Crystal record: Mn3Pt2Fe3 (R-3m)

Mn3Pt2Fe3 was built from Co3Pt2Ni3 (R-3m; itself made from Ni3Fe by substitution) by replacing Ni by Fe, then replacing Co by Mn.

The geometry is from r2SCAN (our DFT code, 500 eV cutoff) under symmetry constraints. Values from the hybrid HSE06 (our DFT code) and PBEsol (our DFT code) follow a separate relaxation.

Computing times, on virtual CPUs of a shared AMD EPYC server
Method | k-points | One run
r2SCAN (our DFT code) | 10×10×10 | 1.7 min on 2 CPUs
r2SCAN (VASP) | 10×10×10 | not given
PBEsol (our DFT code) | 10×10×10 | 1.9 min on 1 CPU
HSE06 (our DFT code) | 8×8×8 | 69 s on 16 CPUs
PBEsol+DMFT (w2dynamics) | 10×10×10 | not given
One run is the wall time to compute the 8-atom cell from scratch, at fixed geometry with those k-points, plus any analysis of its bands, orbitals and charges, which differs between methods. DMFT's k-points and times are for primitive cells, which can have fewer atoms, and one run covers its bands and all the iterations of its loop.

A machine-learned potential finds that this structure, once disturbed, distorts and gains at least 49 meV per atom. r2SCAN tends to overstate a metal's moments. The formation energy's elemental references include antiferromagnetic fcc Mn. HSE06 tends to make a metal's bands too wide and its moments too large, so a GGA is often nearer to measurement. The density of states is a broadened average over interpolated bands, and can be 20% or more from the value at the Fermi level itself. Bulk Mn3Pt2Fe3 was computed with parallel spins. At its relaxed geometry under PBEsol, the lower of two antiparallel starts ends about 35 meV per magnetic atom lower, so the moment, gap and stability given are not the ground state's. That test may not hold for r2SCAN, which finds much larger moments.

data_Mn3Pt2Fe3
_symmetry_space_group_name_H-M 'R-3m'
_symmetry_Int_Tables_number 166
_cell_length_a 4.29
_cell_length_b 4.29
_cell_length_c 20.983
_cell_angle_alpha 90
_cell_angle_beta 90
_cell_angle_gamma 120
loop_
_atom_site_label
_atom_site_fract_x
_atom_site_fract_y
_atom_site_fract_z
Mn1 0 0 0.1218
Mn2 0 0 0.5
Fe1 0 0 0.3716
Fe2 0 0 0
Pt1 0 0 0.25

At 0 K, PBEsol finds no imaginary vibration at the zone centre.

Formation energy (eV/atom): r2SCAN gives −0.233, HSE06 gives −0.334, PBEsol gives 0.035
Spin moment per atom (μB): r2SCAN gives 2.68, HSE06 gives 2.93, PBEsol gives 1.97
Volume per atom (Å³): r2SCAN gives 13.93, HSE06 gives 14.79, PBEsol gives 12.62
Density of states at E_F (states/eV per atom): r2SCAN gives 0.43, HSE06 gives 0.25, PBEsol gives 1.06

It has no band gap in r2SCAN, and the states at the Fermi level are mainly Fe d and Mn d. It has none in HSE06 either. Dynamical mean-field theory (PBEsol+DMFT in w2dynamics; U = 6.6 eV and J = 0.82 eV on Fe d; U = 6 eV and J = 0.76 eV on Mn d) describes the paramagnet at 600 K. Such results depend on U and J. The paramagnet is a bad metal, in which d electrons of Mn and Fe scatter too strongly to form quasiparticles, so it has no mass enhancement. It has unscreened d moments of up to 3.7 μB.